Relaxed structures: MoB2

Films of MoB2 with (11-20) faces were cut to different thicknesses. Each has the bulk's composition, and bare surfaces. The in-plane lattice was held at the bulk's, and all atoms relaxed.

The (11-20) surface of MoB2 (R-3m), 4.5 Å film, relaxed in PBEsol (Quantum ESPRESSO):
18
Lattice="7.1458 0.0002 0 -1.2621 5.0459 0 0 0 16" pbc="T T F"
B 6.934 0.833 6.452
B -1.05 4.213 6.452
B 2.844 1.699 6.708
Mo 4.999 2.204 6.665
Mo 0.885 2.842 6.665
B 3.04 3.347 6.708
Mo 1.491 0.381 8
B 3.703 0.879 8
B 6.724 1.649 8
B -0.84 3.397 8
B 2.18 4.167 8
Mo 4.393 4.665 8
B 2.844 1.699 9.292
Mo 4.999 2.204 9.335
Mo 0.885 2.842 9.335
B 3.04 3.347 9.292
B 6.934 0.833 9.548
B -1.05 4.213 9.548

The (11-20) surface of MoB2 (R-3m), 6.0 Å film, relaxed in PBEsol (Quantum ESPRESSO):
24
Lattice="7.1458 0.0002 0 -1.2621 5.0459 0 0 0 17.5" pbc="T T F"
B 6.922 0.832 6.431
B -1.038 4.214 6.431
B 2.846 1.7 6.708
Mo 4.998 2.196 6.671
Mo 0.886 2.85 6.671
B 3.038 3.346 6.708
Mo 1.51 0.395 7.978
B 3.688 0.892 7.986
B 6.725 1.66 7.985
B -0.841 3.386 7.985
B 2.196 4.154 7.986
Mo 4.374 4.651 7.978
B -0.21 0.863 9.515
B 2.827 1.631 9.514
Mo 5.005 2.128 9.522
Mo 0.879 2.918 9.522
B 3.057 3.415 9.514
B 6.094 4.183 9.515
Mo 1.517 0.327 10.83
B 3.669 0.823 10.792
B 2.215 4.223 10.792
Mo 4.367 4.719 10.83
B -0.407 1.691 11.069
B 6.291 3.355 11.069

The (11-20) surface of MoB2 (R-3m), 7.5 Å film, relaxed in PBEsol (Quantum ESPRESSO):
30
Lattice="7.1458 0.0002 0 -1.2621 5.0459 0 0 0 19.0001" pbc="T T F"
B 6.935 0.826 6.423
B -1.052 4.22 6.423
Mo 4.994 2.199 6.634
Mo 0.89 2.847 6.634
B 2.844 1.695 6.703
B 3.04 3.351 6.703
Mo 1.509 0.383 8.001
B 3.688 0.898 8.003
B 6.723 1.668 7.969
B -0.839 3.378 7.969
B 2.196 4.148 8.003
Mo 4.375 4.663 8.001
B -0.189 0.855 9.5
B 2.85 1.608 9.5
Mo 4.998 2.147 9.5
Mo 0.886 2.899 9.5
B 3.034 3.438 9.5
B 6.073 4.191 9.5
Mo 1.509 0.383 10.999
B 3.688 0.898 10.997
B 6.723 1.668 11.031
B -0.839 3.378 11.031
B 2.196 4.148 10.997
Mo 4.375 4.663 10.999
B 2.844 1.695 12.297
B 3.04 3.351 12.297
Mo 4.994 2.199 12.366
Mo 0.89 2.847 12.366
B 6.935 0.826 12.578
B -1.052 4.22 12.578

The (11-20) surface of MoB2 (R-3m), 9.0 Å film, relaxed in PBEsol (Quantum ESPRESSO):
36
Lattice="7.1458 0.0002 0 -1.2621 5.0459 0 0 0 20.5001" pbc="T T F"
B 6.927 0.83 6.415
B -1.043 4.216 6.415
Mo 4.993 2.193 6.643
Mo 0.89 2.853 6.643
B 2.852 1.696 6.705
B 3.032 3.35 6.705
Mo 1.504 0.383 7.973
B 3.688 0.898 8.007
B 6.725 1.667 7.967
B -0.841 3.379 7.967
B 2.195 4.148 8.007
Mo 4.38 4.663 7.973
B -0.19 0.848 9.492
B 2.849 1.606 9.506
Mo 4.987 2.139 9.503
Mo 0.896 2.907 9.503
B 3.035 3.44 9.506
B 6.074 4.198 9.492
Mo 1.527 0.384 10.997
B 3.666 0.917 10.994
B 6.705 1.675 11.008
B -0.821 3.371 11.008
B 2.218 4.129 10.994
Mo 4.356 4.662 10.997
B -0.21 0.856 12.533
B 2.826 1.625 12.493
Mo 5.011 2.14 12.527
Mo 0.873 2.906 12.527
B 3.057 3.421 12.493
B 6.094 4.19 12.533
B 3.663 0.827 13.795
B 2.221 4.219 13.795
Mo 1.521 0.331 13.857
Mo 4.362 4.715 13.857
B -0.412 1.693 14.085
B 6.296 3.353 14.085
